Relaxed structures: BAs

The crystal structure of BAs was changed from zinc blende to wurtzite, rocksalt or NiAs type. The composition was held, and the atoms and the lattice relaxed within each structure's symmetry.

BAs (F-43m), relaxed in MS-PBEl (VASP):
{"group": "F-43m", "cell": {"a": 4.805}, "sites": [["As", "4c", 0.25, 0.25, 0.25], ["B", "4a", 0, 0, 0]]}

BAs (P63mc), relaxed in MS-PBEl (VASP):
{"group": "P6_3mc", "cell": {"a": 3.382, "c": 5.595}, "sites": [["As", "2b", "1/3", "2/3", 0.3752], ["B", "2b", "1/3", "2/3", 0.0008]]}

BAs (Fm-3m), unstable to distortion according to a learned potential, relaxed in r2SCAN (our DFT code):
{"group": "Fm-3m", "cell": {"a": 4.6}, "sites": [["As", "4b", 0, 0, 0.5], ["B", "4a", 0, 0, 0]]}

BAs (Fm-3m), unstable to distortion according to a learned potential, relaxed in LDA (VASP):
{"group": "Fm-3m", "cell": {"a": 4.551}, "sites": [["As", "4b", 0, 0, 0.5], ["B", "4a", 0, 0, 0]]}

BAs (Fm-3m), unstable to distortion according to a learned potential, relaxed in MS-PBEl (VASP):
{"group": "Fm-3m", "cell": {"a": 4.587}, "sites": [["As", "4b", 0, 0, 0.5], ["B", "4a", 0, 0, 0]]}

BAs (P63/mmc), unstable to distortion according to a learned potential, relaxed in r2SCAN (our DFT code):
{"group": "P6_3/mmc", "cell": {"a": 3.252, "c": 5.436}, "sites": [["As", "2c", "1/3", "2/3", 0.25], ["B", "2a", 0, 0, 0]]}

BAs (P63/mmc), unstable to distortion according to a learned potential, relaxed in PBEsol (Quantum ESPRESSO):
{"group": "P6_3/mmc", "cell": {"a": 3.231, "c": 5.418}, "sites": [["As", "2c", "1/3", "2/3", 0.25], ["B", "2a", 0, 0, 0]]}

BAs (P63/mmc), unstable to distortion according to a learned potential, relaxed in LDA (VASP):
{"group": "P6_3/mmc", "cell": {"a": 3.193, "c": 5.445}, "sites": [["As", "2c", "1/3", "2/3", 0.25], ["B", "2a", 0, 0, 0]]}

BAs (P63/mmc), unstable to distortion according to a learned potential, relaxed in MS-PBEl (VASP):
{"group": "P6_3/mmc", "cell": {"a": 3.242, "c": 5.415}, "sites": [["As", "2c", "1/3", "2/3", 0.25], ["B", "2a", 0, 0, 0]]}
